Relaxed structures: VFeN2

A uniaxial stress strained VFeN2 along [100]. Positive strain is tensile. Indices refer to the conventional cell of the ordered crystal (P-4m2). On the cubic axes of the simpler crystal in which V and Fe aren't told apart, [100] is of the type <110>. The atoms and the rest of the lattice relaxed, so that the only stress is the imposed one.

VFeN2 (P-4m2), -1% uniaxial strain along [100], spin-polarized, relaxed in PBEsol (Quantum ESPRESSO):
{"group": "Pmm2", "cell": {"a": 3.025, "b": 3.068, "c": 4.226}, "sites": [["Fe", "1d", 0.5, 0.5, 0.4986], ["N", "1b", 0, 0.5, 0.7426], ["N", "1c", 0.5, 0, 0.2606], ["V", "1a", 0, 0, 0.9982]]}

VFeN2 (P-4m2), -2% uniaxial strain along [100], spin-polarized, relaxed in PBEsol (Quantum ESPRESSO):
{"group": "Pmm2", "cell": {"a": 2.995, "b": 3.079, "c": 4.243}, "sites": [["Fe", "1d", 0.5, 0.5, 0.4973], ["N", "1b", 0, 0.5, 0.7443], ["N", "1c", 0.5, 0, 0.262], ["V", "1a", 0, 0, 0.9964]]}

VFeN2 (P-4m2), -3% uniaxial strain along [100], spin-polarized, relaxed in PBEsol (Quantum ESPRESSO):
{"group": "Pmm2", "cell": {"a": 2.964, "b": 3.092, "c": 4.258}, "sites": [["Fe", "1d", 0.5, 0.5, 0.4958], ["N", "1b", 0, 0.5, 0.7461], ["N", "1c", 0.5, 0, 0.2635], ["V", "1a", 0, 0, 0.9947]]}

VFeN2 (P-4m2), -3% uniaxial strain along [100], other dimensions held, spin-polarized, relaxed in PBEsol (Quantum ESPRESSO):
{"group": "Pmm2", "cell": {"a": 2.964, "b": 3.056, "c": 4.209}, "sites": [["Fe", "1d", 0.5, 0.5, 0.4967], ["N", "1b", 0, 0.5, 0.7441], ["N", "1c", 0.5, 0, 0.2632], ["V", "1a", 0, 0, 0.9959]]}
